Tetragonal La2CoGeO6 from first principles

This crystal was derived from La2CoTiO6 (P4/mmm; itself made from LaTiO3 by substitution) by replacing Ti by Ge.

Quantum ESPRESSO relaxed the cell in PBEsol, with GBRV 1.5 ultrasoft PBEsol pseudopotentials, cutoffs of 40 Ry for the orbitals and 320 Ry for the density, and Gaussian smearing of 0.1 eV. That geometry also served for PW91+U (VASP; U = 4.2 eV on Ti d, U = 5 eV on Co d). A copy was also relaxed with the machine-learned potential MACE-MPA-0.

Computing times, on virtual CPUs of a shared server
Method | k-points | One run
PBEsol (Quantum ESPRESSO) | 9×9×4 | 3.2 min on 8 CPUs
PW91+U (VASP) | 9×9×4 | not given
MACE-MPA-0 | n/a | under 1 s on 1 CPU
One run is the wall time to compute the 10-atom cell from scratch, at fixed geometry with those k-points, plus any analysis of its bands, orbitals and charges, which differs between methods.

A machine-learned potential finds that this structure, once disturbed, distorts and gains at least 67 meV per atom. PBEsol often misses the gap of magnetic compounds like this one. The spins were started parallel, and another order may lie lower.

data_La2CoGeO6
_symmetry_space_group_name_H-M 'P4/mmm'
_symmetry_Int_Tables_number 123
_cell_length_a 3.807
_cell_length_b 3.807
_cell_length_c 7.798
_cell_angle_alpha 90
_cell_angle_beta 90
_cell_angle_gamma 90
loop_
_atom_site_label
_atom_site_fract_x
_atom_site_fract_y
_atom_site_fract_z
O1 0.5 0.5 0.2363
O2 0 0.5 0
O3 0 0.5 0.5
Ge1 0.5 0.5 0
Co1 0.5 0.5 0.5
La1 0 0 0.2701

At 0 K, MACE-MPA-0 finds it unstable, with imaginary vibration at the zone centre (down to 35i cm⁻¹).

Formation energy (eV/atom): PBEsol gives −2.446
Spin moment per atom (μB): PBEsol gives 0.15, PW91+U gives 0.30
Volume per atom (Å³): PBEsol gives 11.30, MACE-MPA-0 gives 12.06
Bulk modulus (GPa): MACE-MPA-0 gives 173

It has no band gap in PBEsol, and the states at the Fermi level are mainly Co d.